Relaxed structures: MgCuSb

In MgCuSb, one Cu atom in 8 was replaced by Mn, Zn or Pd. All runs used one cell of 24 atoms, in which the atoms and the lattice relaxed.

Mn substituting for Cu in MgCuSb (Pnma), 1 in 8, spin-polarized, relaxed in r2SCAN:
24
Lattice="-7.3544 4.2724 -0.0014 7.3544 4.2724 0.0014 -0.0011 -4.2724 -7.5537" pbc="T T T"
Mn -2.751 1.068 -7.068
Cu 4.347 1.068 -7.042
Sb -5.519 1.068 -6.758
Sb 1.722 1.068 -6.779
Mg -0.193 -1.079 -5.974
Mg -0.193 3.215 -5.974
Mg -3.892 3.244 -5.332
Mg 3.463 3.165 -5.331
Sb 5.452 1.068 -4.569
Sb -1.897 1.068 -4.5
Cu 0.747 1.068 -4.257
Cu 0.728 5.341 -4.294
Cu -0.723 -1.076 -3.288
Cu -0.723 3.213 -3.288
Sb -5.466 3.189 -2.985
Sb 1.889 3.22 -2.984
Mg 3.804 1.068 -2.258
Mg -3.57 1.068 -2.192
Mg 0.238 1.068 -1.556
Mg 0.138 5.341 -1.593
Sb -1.765 3.148 -0.814
Sb 5.589 3.26 -0.812
Cu -4.396 3.208 -0.499
Cu 2.958 3.201 -0.497

Mn substituting for Cu in MgCuSb (Pnma), 1 in 8, spin-polarized, relaxed in PBEsol:
24
Lattice="-7.3056 4.2609 -0.0314 7.3056 4.2609 0.0314 -0.0318 -4.2609 -7.4277" pbc="T T T"
Mn -2.789 1.065 -6.946
Cu 4.354 1.065 -6.907
Sb -5.486 1.065 -6.693
Sb 1.724 1.065 -6.665
Mg -0.172 -1.069 -5.878
Mg -0.172 3.199 -5.878
Mg -3.797 3.208 -5.296
Mg 3.508 3.183 -5.265
Sb -1.888 1.065 -4.445
Sb 5.414 1.065 -4.434
Cu 0.745 1.065 -4.174
Cu 0.724 5.326 -4.216
Cu -0.757 -1.063 -3.224
Cu -0.757 3.194 -3.224
Sb -5.449 3.175 -2.998
Sb 1.856 3.216 -2.967
Mg -3.576 1.065 -2.16
Mg 3.721 1.065 -2.155
Mg 0.155 1.065 -1.524
Mg 0.097 5.326 -1.549
Sb -1.799 3.172 -0.775
Sb 5.507 3.219 -0.744
Cu -4.425 3.19 -0.524
Cu 2.881 3.201 -0.493

Zn substituting for Cu in MgCuSb (Pnma), 1 in 8, relaxed in r2SCAN:
24
Lattice="-7.3653 4.2694 0.0441 7.3653 4.2694 -0.0441 0.0442 -4.2694 -7.5745" pbc="T T T"
Zn -2.765 1.067 -7.077
Cu 4.374 1.067 -7.101
Sb 1.754 1.067 -6.799
Sb -5.518 1.067 -6.703
Mg -0.163 -1.077 -5.993
Mg -0.163 3.212 -5.993
Mg 3.461 -0.996 -5.333
Mg 3.461 3.131 -5.333
Sb 5.504 1.067 -4.657
Sb -1.91 1.067 -4.527
Cu 0.72 1.067 -4.312
Cu 0.764 5.337 -4.284
Cu -0.693 -1.076 -3.299
Cu -0.693 3.211 -3.299
Sb 1.919 3.189 -2.969
Sb -5.446 3.215 -2.925
Mg 3.905 1.067 -2.327
Mg -3.569 1.067 -2.188
Mg 0.297 1.067 -1.581
Mg 0.173 5.337 -1.608
Sb 5.617 3.264 -0.87
Sb -1.749 3.14 -0.825
Cu 2.991 3.183 -0.489
Cu -4.375 3.221 -0.445

Zn substituting for Cu in MgCuSb (Pnma), 1 in 8, relaxed in PBEsol:
24
Lattice="-7.3405 4.2585 0.0436 7.3405 4.2585 -0.0436 0.044 -4.2585 -7.4885" pbc="T T T"
Zn -2.689 1.065 -6.983
Cu 4.358 1.065 -7.009
Sb 1.743 1.065 -6.76
Sb -5.47 1.065 -6.647
Mg -0.129 -1.078 -5.918
Mg -0.129 3.207 -5.918
Mg 3.489 3.129 -5.285
Mg -3.852 3.258 -5.241
Sb 5.499 1.065 -4.581
Sb -1.893 1.065 -4.426
Cu 0.745 1.065 -4.274
Cu 0.791 5.323 -4.243
Cu -0.709 -1.068 -3.258
Cu -0.709 3.198 -3.258
Sb 1.899 3.177 -2.96
Sb -5.441 3.211 -2.917
Mg 3.866 1.065 -2.273
Mg -3.618 1.065 -2.15
Mg 0.275 1.065 -1.572
Mg 0.107 5.323 -1.608
Sb -1.757 3.107 -0.8
Sb 5.583 3.281 -0.843
Cu 2.954 3.179 -0.491
Cu -4.386 3.209 -0.447

Pd substituting for Cu in MgCuSb (Pnma), 1 in 8, relaxed in r2SCAN:
24
Lattice="-7.3778 4.2646 -0.0245 7.3778 4.2646 0.0245 -0.0248 -4.2646 -7.4866" pbc="T T T"
Pd -3.036 1.066 -6.97
Cu 4.451 1.066 -6.948
Sb -5.708 1.066 -6.76
Sb 1.798 1.066 -6.73
Mg -0.193 -1.05 -5.916
Mg -0.193 3.182 -5.916
Mg -3.847 3.141 -5.372
Mg 3.531 3.256 -5.348
Sb -1.836 1.066 -4.444
Sb 5.416 1.066 -4.439
Cu 0.814 1.066 -4.246
Cu 0.676 5.331 -4.242
Cu -0.739 -1.086 -3.231
Cu -0.739 3.219 -3.231
Sb -5.467 3.166 -3.035
Sb 1.911 3.231 -3.01
Mg -3.51 1.066 -2.166
Mg 3.803 1.066 -2.101
Mg 0.152 1.066 -1.605
Mg 0.143 5.331 -1.544
Sb -1.781 3.175 -0.762
Sb 5.597 3.222 -0.737
Cu -4.459 3.169 -0.555
Cu 2.919 3.228 -0.53

Pd substituting for Cu in MgCuSb (Pnma), 1 in 8, relaxed in PBEsol:
24
Lattice="-7.336 4.2546 -0.0236 7.336 4.2546 0.0236 -0.024 -4.2546 -7.417" pbc="T T T"
Pd -2.99 1.064 -6.908
Cu 4.434 1.064 -6.884
Sb -5.657 1.064 -6.701
Sb 1.795 1.064 -6.675
Mg -0.169 -1.044 -5.86
Mg -0.169 3.172 -5.86
Mg -3.797 3.141 -5.322
Mg 3.539 3.24 -5.299
Sb -1.824 1.064 -4.395
Sb 5.392 1.064 -4.392
Cu 0.819 1.064 -4.206
Cu 0.681 5.318 -4.201
Cu -0.743 -1.083 -3.204
Cu -0.743 3.21 -3.204
Sb -5.443 3.156 -3.014
Sb 1.893 3.226 -2.99
Mg -3.522 1.064 -2.14
Mg 3.751 1.064 -2.086
Mg 0.139 1.064 -1.592
Mg 0.107 5.318 -1.528
Sb -1.781 3.162 -0.751
Sb 5.555 3.22 -0.728
Cu -4.447 3.169 -0.544
Cu 2.889 3.213 -0.521
